Relaxed structures: Ca3Pd2Ag

Films of Ca3Pd2Ag with (110) faces were cut to different thicknesses. Each has the bulk's composition, and bare surfaces. Indices refer to the conventional cell of the ordered crystal (P4/mmm). The in-plane lattice was held at the bulk's, and all atoms relaxed.

Ca3Pd2Ag (P4/mmm), relaxed in r2SCAN+SOC:
{"group": "P4/mmm", "cell": {"a": 3.548, "c": 10.804}, "sites": [["Ag", "1d", 0.5, 0.5, 0.5], ["Ca", "1a", 0, 0, 0], ["Ca", "2g", 0, 0, 0.3175], ["Pd", "2h", 0.5, 0.5, 0.1608]]}

The (110) surface of Ca3Pd2Ag (P4/mmm), 5.0 Å film, relaxed in r2SCAN:
12
Lattice="10.8065 0 0 0 5.0192 0 0 0 15.4886" pbc="T T F"
Ca 3.484 2.51 6.308
Ca 7.322 2.51 6.308
Ca 0 2.51 6.397
Pd 1.834 0 6.932
Ag 5.403 0 6.889
Pd 8.973 0 6.932
Pd 1.834 2.51 8.557
Ag 5.403 2.51 8.6
Pd 8.973 2.51 8.557
Ca 0 0 9.092
Ca 3.484 0 9.18
Ca 7.322 0 9.18

The (110) surface of Ca3Pd2Ag (P4/mmm), 5.0 Å film, relaxed in PBEsol:
12
Lattice="10.6962 0 0 0 4.9632 0 0 0 15.4886" pbc="T T F"
Ca 3.456 2.482 6.306
Ca 7.241 2.482 6.306
Ca 0 2.482 6.399
Ag 5.348 0 6.907
Pd 1.824 0 6.952
Pd 8.873 0 6.952
Pd 1.824 2.482 8.537
Pd 8.873 2.482 8.537
Ag 5.348 2.482 8.581
Ca 0 0 9.09
Ca 3.456 0 9.183
Ca 7.241 0 9.183

The (110) surface of Ca3Pd2Ag (P4/mmm), 5.0 Å film, relaxed in r2SCAN+SOC:
12
Lattice="10.8044 0 0 0 5.0185 0 0 0 15.4886" pbc="T T F"
Ca 3.485 2.509 6.306
Ca 7.32 2.509 6.306
Ca 0 2.509 6.396
Pd 1.834 0 6.934
Ag 5.402 0 6.891
Pd 8.971 0 6.934
Pd 1.834 2.509 8.555
Ag 5.402 2.509 8.597
Pd 8.971 2.509 8.555
Ca 0 0 9.093
Ca 3.485 0 9.182
Ca 7.32 0 9.182

The (110) surface of Ca3Pd2Ag (P4/mmm), 7.5 Å film, relaxed in r2SCAN:
18
Lattice="10.8065 0 0 0 5.0192 0 0 0 17.9773" pbc="T T F"
Ca 3.475 2.51 6.406
Ca 7.331 2.51 6.406
Ca 0 2.51 6.491
Pd 1.771 0 6.709
Ag 5.403 0 6.657
Pd 9.036 0 6.709
Ca 0 0 8.989
Ca 3.458 0 8.989
Ca 7.349 0 8.989
Pd 1.792 2.51 8.989
Ag 5.403 2.51 8.989
Pd 9.015 2.51 8.989
Pd 1.771 0 11.268
Ag 5.403 0 11.321
Pd 9.036 0 11.268
Ca 0 2.51 11.486
Ca 3.475 2.51 11.571
Ca 7.331 2.51 11.571

The (110) surface of Ca3Pd2Ag (P4/mmm), 7.5 Å film, relaxed in PBEsol:
18
Lattice="10.6962 0 0 0 4.9632 0 0 0 17.9773" pbc="T T F"
Ca 3.439 2.482 6.434
Ca 7.257 2.482 6.434
Ca 0 2.482 6.508
Pd 1.753 0 6.736
Ag 5.348 0 6.685
Pd 8.943 0 6.736
Ca 0 0 8.989
Ca 3.428 0 8.989
Ca 7.268 0 8.989
Pd 1.773 2.482 8.989
Ag 5.348 2.482 8.989
Pd 8.924 2.482 8.989
Pd 1.753 0 11.242
Pd 8.943 0 11.242
Ag 5.348 0 11.292
Ca 0 2.482 11.47
Ca 3.439 2.482 11.543
Ca 7.257 2.482 11.543

The (110) surface of Ca3Pd2Ag (P4/mmm), 7.5 Å film, relaxed in r2SCAN+SOC:
18
Lattice="10.8044 0 0 0 5.0185 0 0 0 17.9773" pbc="T T F"
Ca 3.474 2.509 6.407
Ca 7.33 2.509 6.407
Ca 0 2.509 6.489
Pd 1.769 0 6.709
Ag 5.402 0 6.661
Pd 9.036 0 6.709
Ca 0 0 8.989
Ca 3.456 0 8.989
Ca 7.348 0 8.989
Pd 1.789 2.509 8.989
Ag 5.402 2.509 8.989
Pd 9.015 2.509 8.989
Pd 1.769 0 11.268
Ag 5.402 0 11.317
Pd 9.036 0 11.268
Ca 0 2.509 11.488
Ca 3.474 2.509 11.571
Ca 7.33 2.509 11.571

The (110) surface of Ca3Pd2Ag (P4/mmm), 10.0 Å film, relaxed in r2SCAN:
24
Lattice="10.8065 0 0 0 5.0192 0 0 0 20.4659" pbc="T T F"
Ca 3.464 2.51 6.346
Ca 7.343 2.51 6.346
Ca 0 2.51 6.4
Ag 5.403 0 6.748
Pd 1.762 0 6.783
Pd 9.044 0 6.783
Pd 1.769 2.51 8.755
Ag 5.403 2.51 8.776
Pd 9.037 2.51 8.755
Ca 0 0 9.07
Ca 3.447 0 9.058
Ca 7.359 0 9.058
Ca 0 2.51 11.396
Ca 3.447 2.51 11.408
Ca 7.359 2.51 11.408
Pd 1.769 0 11.711
Ag 5.403 0 11.69
Pd 9.037 0 11.711
Pd 1.762 2.51 13.683
Ag 5.403 2.51 13.718
Pd 9.044 2.51 13.683
Ca 0 0 14.066
Ca 3.464 0 14.12
Ca 7.343 0 14.12

The (110) surface of Ca3Pd2Ag (P4/mmm), 10.0 Å film, relaxed in PBEsol:
24
Lattice="10.6962 0 0 0 4.9632 0 0 0 20.4659" pbc="T T F"
Ca 0 2.482 6.418
Ca 3.431 2.482 6.371
Ca 7.265 2.482 6.371
Pd 1.745 0 6.828
Ag 5.348 0 6.796
Pd 8.951 0 6.828
Pd 1.752 2.482 8.745
Pd 8.944 2.482 8.745
Ag 5.348 2.482 8.765
Ca 0 0 9.091
Ca 3.417 0 9.081
Ca 7.279 0 9.081
Ca 0 2.482 11.375
Ca 3.417 2.482 11.385
Ca 7.279 2.482 11.385
Pd 1.752 0 11.721
Ag 5.348 0 11.7
Pd 8.944 0 11.721
Pd 1.745 2.482 13.637
Pd 8.951 2.482 13.637
Ag 5.348 2.482 13.67
Ca 0 0 14.048
Ca 3.431 0 14.095
Ca 7.265 0 14.095

The (110) surface of Ca3Pd2Ag (P4/mmm), 10.0 Å film, relaxed in r2SCAN+SOC:
24
Lattice="10.8044 0 0 0 5.0185 0 0 0 20.4659" pbc="T T F"
Ca 3.464 2.509 6.344
Ca 7.34 2.509 6.344
Ca 0 2.509 6.397
Pd 1.76 0 6.784
Ag 5.402 0 6.751
Pd 9.044 0 6.784
Pd 1.769 2.509 8.752
Ag 5.402 2.509 8.773
Pd 9.036 2.509 8.752
Ca 0 0 9.071
Ca 3.447 0 9.059
Ca 7.357 0 9.059
Ca 0 2.509 11.395
Ca 3.447 2.509 11.407
Ca 7.357 2.509 11.407
Pd 1.769 0 11.714
Ag 5.402 0 11.693
Pd 9.036 0 11.714
Pd 1.76 2.509 13.682
Ag 5.402 2.509 13.715
Pd 9.044 2.509 13.682
Ca 0 0 14.069
Ca 3.464 0 14.122
Ca 7.34 0 14.122
